Relaxed structures: Al3InN4

One point defect at a time was put into Al3InN4: N vacancy (next to 6 Al); Al vacancy. The perfect cell has 32 atoms. Its lattice was held, and the atoms relaxed.

A neutral N vacancy (next to 6 Al) in Al3InN4 (Pm-3m), 32-atom cell, spin-polarized, relaxed in PBE (Quantum ESPRESSO):
{"group": "Im-3m", "cell": {"a": 8.568}, "sites": [["Al", "12d", 0, 0.25, 0.5], ["Al", "12e", 0, 0, 0.2557], ["In", "8c", 0.25, 0.25, 0.25], ["N", "6b", 0, 0, 0.5], ["N", "24h", 0, 0.2514, 0.2514]]}

A neutral Al vacancy in Al3InN4 (Pm-3m), 32-atom cell, relaxed in PBE (Quantum ESPRESSO):
{"group": "I4/mmm", "cell": {"a": 8.568, "c": 8.568}, "sites": [["Al", "2a", 0, 0, 0], ["Al", "4c", 0, 0.5, 0], ["Al", "16n", 0, 0.2463, 0.2538], ["In", "8h", 0.245, 0.245, 0.5], ["N", "4d", 0, 0.5, 0.25], ["N", "4e", 0, 0, 0.2317], ["N", "8f", 0.25, 0.25, 0.25], ["N", "8i", 0, 0.2496, 0], ["N", "8j", 0, 0.2745, 0.5]]}
